Computed properties of Ti8CuPdZn2 (I4/mmm)

Ti8CuPdZn2 was derived from Ti4AgZn (P4/mmm) by replacing 50% of the Ag by Pd in an ordered pattern, then replacing Ag by Cu.

The geometry is from r2SCAN (our DFT code, 500 eV cutoff) under symmetry constraints. Single-point runs followed with the hybrid HSE06 (our DFT code). Values from PBEsol (our DFT code) and the machine-learned potential PET-OMAD-S follow a separate relaxation.

Computing times, on virtual CPUs of a shared AMD EPYC server
Method | k-points | One run
r2SCAN (our DFT code) | 8×8×8 | 1.9 min on 1 CPU
r2SCAN (VASP) | 8×8×8 | not given
PBEsol (our DFT code) | 8×8×8 | 74 s on 1 CPU
HSE06 (our DFT code) | 8×8×8 | 74 s on 16 CPUs
PET-OMAD-S | n/a | under 1 s on 1 CPU
One run is the wall time to compute the 12-atom cell from scratch, at fixed geometry with those k-points, plus any analysis of its bands, orbitals and charges, which differs between methods.

HSE06 tends to make a metal's bands too wide and its moments too large, so a GGA is often nearer to measurement. The density of states is a broadened average over interpolated bands, and can be 20% or more from the value at the Fermi level itself.

Tetragonal, I4/mmm (No. 139), with a = 4.205 Å, c = 21.517 Å
Ti 4e (0, 0, 0.1682), 4e (0, 0, 0.3326), 8g (0, 1/2, 0.0813)
Zn 4d (0, 1/2, 1/4)
Pd 2a (0, 0, 0)
Cu 2b (0, 0, 1/2)

At 0 K, PBEsol finds no imaginary vibration at the zone centre.

Property | Method and value
Formation energy (eV/atom) | r2SCAN gives −0.244, PBEsol gives −0.232, PET-OMAD-S gives −0.233
Volume per atom (Å³) | r2SCAN gives 15.85, PBEsol gives 15.47, PET-OMAD-S gives 15.50
Bulk modulus (GPa) | PBEsol gives 134, PET-OMAD-S gives 118
Density of states within 0.4 eV of E_F (states/eV per atom) | r2SCAN gives 0.71, HSE06 gives 0.46, PBEsol gives 0.80
Shear modulus (GPa) | PBEsol gives 54, PET-OMAD-S gives 39
Debye temperature from elasticity (K) | PBEsol gives 397, PET-OMAD-S gives 341
Highest phonon at Γ (cm⁻¹) | PBEsol gives 295, PET-OMAD-S gives 288

It has no band gap in r2SCAN, and the states at the Fermi level are mainly Ti d. It has none in HSE06 either.